Relaxed structures: Hf5Pd3

In Hf5Pd3, one Pd atom in 12 (site 1 of 2) was replaced by Ni, Pt or Au. All runs used one cell of 32 atoms, in which the atoms and the lattice relaxed.

Ni substituting for Pd (site 1 of 2) in Hf5Pd3 (P4/mmm), 1 in 12, relaxed in r2SCAN:
{"group": "I4/mmm", "cell": {"a": 6.515, "c": 28.572}, "sites": [["Hf", "4d", 0, 0.5, 0.25], ["Hf", "4e", 0, 0, 0.1303], ["Hf", "4e", 0, 0, 0.249], ["Hf", "4e", 0, 0, 0.3715], ["Hf", "8g", 0, 0.5, 0.1295], ["Hf", "16m", 0.2464, 0.2464, 0.0589], ["Ni", "2a", 0, 0, 0], ["Pd", "2b", 0, 0, 0.5], ["Pd", "4c", 0, 0.5, 0], ["Pd", "16m", 0.2467, 0.2467, 0.3071]]}

Ni substituting for Pd (site 1 of 2) in Hf5Pd3 (P4/mmm), 1 in 12, relaxed in PBEsol:
{"group": "I4/mmm", "cell": {"a": 6.443, "c": 28.465}, "sites": [["Hf", "4d", 0, 0.5, 0.25], ["Hf", "4e", 0, 0, 0.1306], ["Hf", "4e", 0, 0, 0.2477], ["Hf", "4e", 0, 0, 0.3724], ["Hf", "8g", 0, 0.5, 0.1293], ["Hf", "16m", 0.2458, 0.2458, 0.0587], ["Ni", "2a", 0, 0, 0], ["Pd", "2b", 0, 0, 0.5], ["Pd", "4c", 0, 0.5, 0], ["Pd", "16m", 0.2428, 0.2428, 0.3094]]}

Pt substituting for Pd (site 1 of 2) in Hf5Pd3 (P4/mmm), 1 in 12, relaxed in r2SCAN:
{"group": "I4/mmm", "cell": {"a": 6.538, "c": 28.579}, "sites": [["Hf", "4d", 0, 0.5, 0.25], ["Hf", "4e", 0, 0, 0.13], ["Hf", "4e", 0, 0, 0.2498], ["Hf", "4e", 0, 0, 0.3699], ["Hf", "8g", 0, 0.5, 0.13], ["Hf", "16m", 0.2497, 0.2497, 0.0597], ["Pd", "2b", 0, 0, 0.5], ["Pd", "4c", 0, 0.5, 0], ["Pd", "16m", 0.2494, 0.2494, 0.3067], ["Pt", "2a", 0, 0, 0]]}

Pt substituting for Pd (site 1 of 2) in Hf5Pd3 (P4/mmm), 1 in 12, relaxed in PBEsol:
{"group": "I4/mmm", "cell": {"a": 6.475, "c": 28.401}, "sites": [["Hf", "4d", 0, 0.5, 0.25], ["Hf", "4e", 0, 0, 0.1297], ["Hf", "4e", 0, 0, 0.2501], ["Hf", "4e", 0, 0, 0.37], ["Hf", "8g", 0, 0.5, 0.1298], ["Hf", "16m", 0.2499, 0.2499, 0.0596], ["Pd", "2b", 0, 0, 0.5], ["Pd", "4c", 0, 0.5, 0], ["Pd", "16m", 0.2496, 0.2496, 0.1912], ["Pt", "2a", 0, 0, 0]]}

Au substituting for Pd (site 1 of 2) in Hf5Pd3 (P4/mmm), 1 in 12, relaxed in r2SCAN:
{"group": "I4/mmm", "cell": {"a": 6.517, "c": 28.935}, "sites": [["Au", "2a", 0, 0, 0], ["Hf", "4d", 0, 0.5, 0.25], ["Hf", "4e", 0, 0, 0.1309], ["Hf", "4e", 0, 0, 0.2504], ["Hf", "4e", 0, 0, 0.3688], ["Hf", "8g", 0, 0.5, 0.1309], ["Hf", "16m", 0.2482, 0.2482, 0.439], ["Pd", "2b", 0, 0, 0.5], ["Pd", "4c", 0, 0.5, 0], ["Pd", "16m", 0.2486, 0.2486, 0.1937]]}

Au substituting for Pd (site 1 of 2) in Hf5Pd3 (P4/mmm), 1 in 12, relaxed in PBEsol:
{"group": "I4/mmm", "cell": {"a": 6.426, "c": 28.979}, "sites": [["Au", "2a", 0, 0, 0], ["Hf", "4d", 0, 0.5, 0.25], ["Hf", "4e", 0, 0, 0.1305], ["Hf", "4e", 0, 0, 0.2503], ["Hf", "4e", 0, 0, 0.369], ["Hf", "8g", 0, 0.5, 0.1306], ["Hf", "16m", 0.2482, 0.2482, 0.4391], ["Pd", "2b", 0, 0, 0.5], ["Pd", "4c", 0, 0.5, 0], ["Pd", "16m", 0.2491, 0.2491, 0.1914]]}
